Relaxed structures: Nb2AsP

One point defect at a time was put into Nb2AsP: Nb vacancy (next to 2 As and 4 P); As-on-Nb antisite (next to 2 As and 4 P). The perfect cell has 36 atoms. Its lattice was held, and the atoms relaxed.

A neutral Nb vacancy (next to 2 As and 4 P) in Nb2AsP (Imm2), 36-atom cell, relaxed in r2SCAN:
{"group": "Imm2", "cell": {"a": 10.132, "b": 10.258, "c": 11.616}, "sites": [["As", "2b", 0, 0.5, 0.0009], ["As", "4c", 0.1644, 0, 0.4961], ["As", "4d", 0, 0.1656, 0.0065], ["As", "8e", 0.1683, 0.3355, 0.5], ["Nb", "2b", 0, 0.5, 0.4111], ["Nb", "4c", 0.1643, 0, 0.9104], ["Nb", "4c", 0.1648, 0.5, 0.6729], ["Nb", "4d", 0, 0.1728, 0.4087], ["Nb", "4d", 0, 0.3333, 0.1715], ["Nb", "8e", 0.1646, 0.3313, 0.9125], ["Nb", "8e", 0.1661, 0.1661, 0.6704], ["P", "2a", 0, 0, 0.7483], ["P", "4c", 0.1676, 0.5, 0.2491], ["P", "4d", 0, 0.3319, 0.7506], ["P", "8e", 0.1704, 0.168, 0.2482]]}

A neutral Nb vacancy (next to 2 As and 4 P) in Nb2AsP (Imm2), 36-atom cell, relaxed in PBEsol:
{"group": "Imm2", "cell": {"a": 10.066, "b": 10.208, "c": 11.451}, "sites": [["As", "2a", 0, 0, 0], ["As", "4c", 0.1647, 0.5, 0.4961], ["As", "4d", 0, 0.3356, 0.0088], ["As", "8e", 0.168, 0.1649, 0.4995], ["Nb", "2a", 0, 0, 0.4117], ["Nb", "4c", 0.1645, 0, 0.6726], ["Nb", "4c", 0.1646, 0.5, 0.9116], ["Nb", "4d", 0, 0.1655, 0.1718], ["Nb", "4d", 0, 0.3284, 0.4086], ["Nb", "8e", 0.1647, 0.1689, 0.9129], ["Nb", "8e", 0.1663, 0.3337, 0.6706], ["P", "2b", 0, 0.5, 0.7481], ["P", "4c", 0.1679, 0, 0.2492], ["P", "4d", 0, 0.1683, 0.7501], ["P", "8e", 0.1687, 0.3333, 0.2466]]}

A neutral As-on-Nb antisite (next to 2 As and 4 P) in Nb2AsP (Imm2), 36-atom cell, relaxed in r2SCAN:
{"group": "Imm2", "cell": {"a": 10.132, "b": 10.258, "c": 11.616}, "sites": [["As", "2a", 0, 0, 0.9958], ["As", "2b", 0, 0.5, 0.2223], ["As", "4c", 0.1675, 0.5, 0.4976], ["As", "4d", 0, 0.3339, 0.0029], ["As", "8e", 0.1676, 0.1638, 0.498], ["Nb", "2a", 0, 0, 0.4085], ["Nb", "4c", 0.1647, 0, 0.6703], ["Nb", "4c", 0.1669, 0.5, 0.9077], ["Nb", "4d", 0, 0.1623, 0.1679], ["Nb", "4d", 0, 0.332, 0.4109], ["Nb", "8e", 0.1643, 0.3338, 0.6683], ["Nb", "8e", 0.165, 0.1691, 0.9114], ["P", "2b", 0, 0.5, 0.7468], ["P", "4c", 0.1677, 0, 0.2464], ["P", "4d", 0, 0.1671, 0.7478], ["P", "8e", 0.1724, 0.3246, 0.2501]]}

A neutral As-on-Nb antisite (next to 2 As and 4 P) in Nb2AsP (Imm2), 36-atom cell, relaxed in PBEsol:
{"group": "Imm2", "cell": {"a": 10.066, "b": 10.208, "c": 11.451}, "sites": [["As", "2a", 0, 0, 0.9954], ["As", "2b", 0, 0.5, 0.2185], ["As", "4c", 0.1676, 0.5, 0.4967], ["As", "4d", 0, 0.3359, 0.0052], ["As", "8e", 0.1672, 0.164, 0.4978], ["Nb", "2a", 0, 0, 0.4087], ["Nb", "4c", 0.1647, 0, 0.6709], ["Nb", "4c", 0.1672, 0.5, 0.9084], ["Nb", "4d", 0, 0.1621, 0.1684], ["Nb", "4d", 0, 0.3318, 0.4107], ["Nb", "8e", 0.1643, 0.334, 0.6684], ["Nb", "8e", 0.1648, 0.1696, 0.9121], ["P", "2b", 0, 0.5, 0.7467], ["P", "4c", 0.1681, 0, 0.246], ["P", "4d", 0, 0.1676, 0.7477], ["P", "8e", 0.1721, 0.3244, 0.2492]]}
